Relaxed structures: Ag2SO4

Films of Ag2SO4 with (010) faces were cut to different thicknesses. Each has the bulk's composition, and bare surfaces. The in-plane lattice was held at the bulk's, and all atoms relaxed.

Ag2SO4 (Fddd), relaxed in r2SCAN (VASP):
{"group": "Fddd", "origin": 2, "cell": {"a": 5.56, "b": 10.974, "c": 12.516}, "sites": [["Ag", "16f", 0.125, 0.3234, 0.625], ["O", "32h", 0.0267, 0.2958, 0.4436], ["S", "8a", 0.125, 0.125, 0.125]]}

The (010) surface of Ag2SO4 (Fddd), 5.7 Å film, relaxed in r2SCAN (VASP):
14
Lattice="5.5596 0 0 -2.7798 6.2577 0 0 0 17.5863" pbc="T T F"
O 3.393 2.183 6.521
O -0.613 4.074 6.521
Ag 2.78 0 6.961
S -1.39 3.129 7.334
Ag 0 0 8.161
O -0.489 2.321 8.235
O 3.269 3.937 8.235
O 1.879 0.808 9.351
Ag 1.39 3.129 9.425
O 0.901 5.449 9.351
S 2.78 0 10.252
Ag -1.39 3.129 10.625
O 3.557 0.945 11.065
O -0.777 5.312 11.065

The (010) surface of Ag2SO4 (Fddd), 5.7 Å film, relaxed in PBEsol (VASP):
14
Lattice="5.4544 0 0 -2.7272 6.1111 0 0 0 17.5863" pbc="T T F"
O 3.315 2.105 6.463
O -0.588 4.006 6.463
Ag 2.727 0 6.899
S -1.364 3.056 7.294
Ag 0 0 8.084
O -0.453 2.245 8.194
O 3.18 3.866 8.194
O 1.816 0.811 9.393
O 0.911 5.3 9.393
Ag 1.364 3.056 9.503
S 2.727 0 10.292
Ag -1.364 3.056 10.688
O 3.503 0.951 11.124
O -0.776 5.16 11.124

The (010) surface of Ag2SO4 (Fddd), 8.5 Å film, relaxed in r2SCAN (VASP):
21
Lattice="5.5596 0 0 -2.7798 6.2577 0 0 0 20.4164" pbc="T T F"
O 3.395 2.184 6.585
O -0.615 4.074 6.585
Ag 2.78 0 6.911
S -1.39 3.129 7.41
Ag 0 0 8.146
O -0.486 2.317 8.301
O 3.266 3.941 8.301
O 1.935 0.854 9.341
O 0.845 5.403 9.341
Ag 1.39 3.129 9.677
S 2.78 0 10.208
Ag -1.39 3.129 10.74
O 3.625 0.854 11.076
O -0.845 5.403 11.076
O 0.486 2.317 12.116
O 2.294 3.941 12.116
Ag 0 0 12.27
S 1.39 3.129 13.006
Ag 2.78 0 13.506
O 2.164 2.184 13.832
O 0.615 4.074 13.832

The (010) surface of Ag2SO4 (Fddd), 8.5 Å film, relaxed in PBEsol (VASP):
21
Lattice="5.4544 0 0 -2.7272 6.1111 0 0 0 20.4164" pbc="T T F"
O 3.31 2.111 6.479
O -0.583 4 6.479
Ag 2.727 0 6.827
S -1.364 3.056 7.32
Ag 0 0 8.032
O -0.458 2.236 8.215
O 3.185 3.875 8.215
O 1.878 0.862 9.333
O 0.849 5.25 9.333
Ag 1.364 3.056 9.685
S 2.727 0 10.208
Ag -1.364 3.056 10.732
O 3.576 0.862 11.083
O -0.849 5.25 11.083
O 0.458 2.236 12.201
O 2.27 3.875 12.201
Ag 0 0 12.385
S 1.364 3.056 13.096
Ag 2.727 0 13.59
O 2.144 2.111 13.938
O 0.583 4 13.938

The (010) surface of Ag2SO4 (Fddd), 11.3 Å film, relaxed in r2SCAN (VASP):
28
Lattice="5.5596 0 0 -2.7798 6.2577 0 0 0 23.2466" pbc="T T F"
O 3.387 2.189 6.612
O -0.607 4.069 6.612
Ag 2.78 0 6.981
S -1.39 3.129 7.431
Ag 0 0 8.213
O -0.493 2.312 8.326
O 3.273 3.946 8.326
O 1.923 0.841 9.409
O 0.856 5.416 9.409
Ag 1.39 3.129 9.631
S 2.78 0 10.286
Ag -1.39 3.129 10.732
O 3.612 0.872 11.146
O -0.832 5.386 11.146
O 0.558 2.257 12.101
O 2.222 4.001 12.101
Ag 0 0 12.515
S 1.39 3.129 12.961
Ag 2.78 0 13.616
O 2.246 2.287 13.838
O 0.533 3.97 13.838
O 4.663 0.817 14.92
O -1.883 5.44 14.92
Ag -1.39 3.129 15.033
S 0 0 15.815
Ag 1.39 3.129 16.265
O 0.783 0.94 16.635
O 1.997 5.317 16.635

The (010) surface of Ag2SO4 (Fddd), 11.3 Å film, relaxed in PBEsol (VASP):
28
Lattice="5.4544 0 0 -2.7272 6.1111 0 0 0 23.2466" pbc="T T F"
O 3.308 2.112 6.464
O -0.58 3.999 6.464
Ag 2.727 0 6.846
S -1.364 3.056 7.301
Ag 0 0 8.048
O -0.46 2.235 8.199
O 3.187 3.876 8.199
O 1.861 0.844 9.356
O 0.866 5.268 9.356
Ag 1.364 3.056 9.614
S 2.727 0 10.239
Ag -1.364 3.056 10.672
O 3.557 0.883 11.11
O -0.83 5.229 11.11
O 0.534 2.173 12.137
O 2.193 3.938 12.137
Ag 0 0 12.574
S 1.364 3.056 13.007
Ag 2.727 0 13.632
O 2.229 2.212 13.89
O 0.498 3.899 13.89
O 4.55 0.82 15.048
O -1.823 5.291 15.048
Ag -1.364 3.056 15.199
S 0 0 15.946
Ag 1.364 3.056 16.401
O 0.783 0.944 16.783
O 1.944 5.167 16.783

The (010) surface of Ag2SO4 (Fddd), 14.2 Å film, relaxed in r2SCAN (VASP):
35
Lattice="5.5596 0 0 -2.7798 6.2577 0 0 0 26.0767" pbc="T T F"
O 3.393 2.185 6.651
O -0.613 4.073 6.651
Ag 2.78 0 7
S -1.39 3.129 7.474
Ag 0 0 8.231
O -0.488 2.316 8.367
O 3.268 3.942 8.367
O 1.921 0.841 9.431
O 0.859 5.417 9.431
Ag 1.39 3.129 9.697
S 2.78 0 10.304
Ag -1.39 3.129 10.79
O 3.609 0.873 11.167
O -0.829 5.385 11.167
O 0.546 2.271 12.168
O 2.234 3.987 12.168
Ag 0 0 12.465
S 1.39 3.129 13.038
Ag 2.78 0 13.612
O 2.234 2.271 13.909
O 0.546 3.987 13.909
O 4.731 0.873 14.909
O -1.951 5.385 14.909
Ag -1.39 3.129 15.287
S 0 0 15.773
Ag 1.39 3.129 16.38
O 0.859 0.841 16.646
O 1.921 5.417 16.646
O 3.268 2.316 17.71
O -0.488 3.942 17.71
Ag 2.78 0 17.845
S -1.39 3.129 18.603
Ag 0 0 19.077
O -0.613 2.185 19.425
O 3.393 4.073 19.425

The (010) surface of Ag2SO4 (Fddd), 14.2 Å film, relaxed in PBEsol (VASP):
35
Lattice="5.4544 0 0 -2.7272 6.1111 0 0 0 26.0767" pbc="T T F"
O 3.311 2.11 6.453
O -0.583 4.001 6.453
Ag 2.727 0 6.824
S -1.364 3.056 7.292
Ag 0 0 8.025
O -0.457 2.238 8.188
O 3.184 3.873 8.188
O 1.863 0.846 9.333
O 0.865 5.265 9.333
Ag 1.364 3.056 9.623
S 2.727 0 10.213
Ag -1.364 3.056 10.685
O 3.558 0.881 11.086
O -0.83 5.231 11.086
O 0.517 2.191 12.159
O 2.211 3.92 12.159
Ag 0 0 12.496
S 1.364 3.056 13.038
Ag 2.727 0 13.58
O 2.211 2.191 13.917
O 0.517 3.92 13.917
O 4.624 0.881 14.991
O -1.897 5.231 14.991
Ag -1.364 3.056 15.392
S 0 0 15.864
Ag 1.364 3.056 16.454
O 0.865 0.846 16.743
O 1.863 5.265 16.743
O 3.184 2.238 17.888
O -0.457 3.873 17.888
Ag 2.727 0 18.052
S -1.364 3.056 18.785
Ag 0 0 19.253
O -0.583 2.11 19.624
O 3.311 4.001 19.624
